Relaxed structures: Ti2MoNi9

One point defect at a time was put into Ti2MoNi9: Ni-on-Ti antisite; Ni vacancy (site 1 of 4). The perfect cell has 48 atoms. Its lattice was held, and the atoms relaxed.

Ti2MoNi9 (P4/mmm), relaxed in r2SCAN:
{"group": "P4/mmm", "cell": {"a": 3.577, "c": 10.788}, "sites": [["Mo", "1a", 0, 0, 0], ["Ni", "1c", 0.5, 0.5, 0], ["Ni", "2e", 0, 0.5, 0.5], ["Ni", "2h", 0.5, 0.5, 0.3333], ["Ni", "4i", 0, 0.5, 0.1677], ["Ti", "2g", 0, 0, 0.3355]]}

Ti2MoNi9 (P4/mmm), relaxed in PBEsol:
{"group": "P4/mmm", "cell": {"a": 3.565, "c": 10.744}, "sites": [["Mo", "1a", 0, 0, 0], ["Ni", "1c", 0.5, 0.5, 0], ["Ni", "2e", 0, 0.5, 0.5], ["Ni", "2h", 0.5, 0.5, 0.3335], ["Ni", "4i", 0, 0.5, 0.1678], ["Ti", "2g", 0, 0, 0.3354]]}

A neutral Ni-on-Ti antisite in Ti2MoNi9 (P4/mmm), 48-atom cell, relaxed in r2SCAN:
{"group": "I4mm", "cell": {"a": 7.155, "c": 21.576}, "sites": [["Mo", "2a", 0, 0, 0.4998], ["Mo", "2a", 0, 0, 0], ["Mo", "4b", 0, 0.5, 0.0024], ["Ni", "2a", 0, 0, 0.1661], ["Ni", "8c", 0.2488, 0.2488, 0.1669], ["Ni", "8c", 0.2497, 0.2497, 0.4997], ["Ni", "8c", 0.2499, 0.2499, 0.3336], ["Ni", "8d", 0, 0.2476, 0.2493], ["Ni", "8d", 0, 0.2487, 0.5835], ["Ni", "8d", 0, 0.2491, 0.7501], ["Ni", "8d", 0, 0.2492, 0.0842], ["Ni", "8d", 0, 0.2504, 0.9164], ["Ni", "8d", 0, 0.2509, 0.4167], ["Ti", "2a", 0, 0, 0.3319], ["Ti", "2a", 0, 0, 0.668], ["Ti", "2a", 0, 0, 0.8324], ["Ti", "4b", 0, 0.5, 0.1683], ["Ti", "4b", 0, 0.5, 0.3295]]}

A neutral Ni-on-Ti antisite in Ti2MoNi9 (P4/mmm), 48-atom cell, relaxed in PBEsol:
{"group": "I4mm", "cell": {"a": 7.131, "c": 21.487}, "sites": [["Mo", "2a", 0, 0, 0], ["Mo", "2a", 0, 0, 0.4998], ["Mo", "4b", 0, 0.5, 0.0022], ["Ni", "2a", 0, 0, 0.1662], ["Ni", "8c", 0.2489, 0.2489, 0.1669], ["Ni", "8c", 0.2498, 0.2498, 0.4997], ["Ni", "8c", 0.2499, 0.2499, 0.3335], ["Ni", "8d", 0, 0.2479, 0.2494], ["Ni", "8d", 0, 0.2488, 0.5835], ["Ni", "8d", 0, 0.2492, 0.7501], ["Ni", "8d", 0, 0.2492, 0.0841], ["Ni", "8d", 0, 0.2504, 0.9165], ["Ni", "8d", 0, 0.2508, 0.4167], ["Ti", "2a", 0, 0, 0.3319], ["Ti", "2a", 0, 0, 0.668], ["Ti", "2a", 0, 0, 0.8324], ["Ti", "4b", 0, 0.5, 0.1683], ["Ti", "4b", 0, 0.5, 0.3296]]}

A neutral Ni vacancy (site 1 of 4) in Ti2MoNi9 (P4/mmm), 48-atom cell, relaxed in r2SCAN:
{"group": "I4/mmm", "cell": {"a": 7.155, "c": 21.576}, "sites": [["Mo", "8h", 0.2337, 0.2337, 0], ["Ni", "2b", 0, 0, 0.5], ["Ni", "4c", 0, 0.5, 0], ["Ni", "4e", 0, 0, 0.1667], ["Ni", "4e", 0, 0, 0.3338], ["Ni", "8g", 0, 0.5, 0.167], ["Ni", "16n", 0, 0.2477, 0.4179], ["Ni", "16n", 0, 0.2496, 0.2499], ["Ni", "16n", 0, 0.2533, 0.0846], ["Ti", "16m", 0.2487, 0.2487, 0.3329]]}

A neutral Ni vacancy (site 1 of 4) in Ti2MoNi9 (P4/mmm), 48-atom cell, relaxed in PBEsol:
{"group": "I4/mmm", "cell": {"a": 7.131, "c": 21.487}, "sites": [["Mo", "8h", 0.234, 0.234, 0.5], ["Ni", "2a", 0, 0, 0], ["Ni", "4c", 0, 0.5, 0], ["Ni", "4e", 0, 0, 0.1662], ["Ni", "4e", 0, 0, 0.3331], ["Ni", "8g", 0, 0.5, 0.167], ["Ni", "16n", 0, 0.2481, 0.0822], ["Ni", "16n", 0, 0.2496, 0.2501], ["Ni", "16n", 0, 0.2525, 0.4153], ["Ti", "16m", 0.2486, 0.2486, 0.1672]]}
